Relaxed structures: VIr

Biaxial strain was applied to VIr in the (001) plane. Positive strain is tensile. The atoms and the rest of the lattice relaxed, so that the only stress is the imposed one.

VIr (P4/mmm), -0.75% biaxial strain in the (001) plane, relaxed in PBEsol (GPAW):
{"group": "P4/mmm", "cell": {"a": 2.7, "c": 3.681}, "sites": [["Ir", "1a", 0, 0, 0], ["V", "1d", 0.5, 0.5, 0.5]]}

VIr (P4/mmm), +0.75% biaxial strain in the (001) plane, relaxed in PBEsol (GPAW):
{"group": "P4/mmm", "cell": {"a": 2.741, "c": 3.619}, "sites": [["Ir", "1a", 0, 0, 0], ["V", "1d", 0.5, 0.5, 0.5]]}

VIr (P4/mmm), +1.5% biaxial strain in the (001) plane, relaxed in PBEsol (GPAW):
{"group": "P4/mmm", "cell": {"a": 2.762, "c": 3.593}, "sites": [["Ir", "1a", 0, 0, 0], ["V", "1d", 0.5, 0.5, 0.5]]}

VIr (P4/mmm), +1.5% biaxial strain in the (001) plane, other dimensions held, relaxed in PBEsol (GPAW):
{"group": "P4/mmm", "cell": {"a": 2.762, "c": 3.647}, "sites": [["Ir", "1a", 0, 0, 0], ["V", "1d", 0.5, 0.5, 0.5]]}
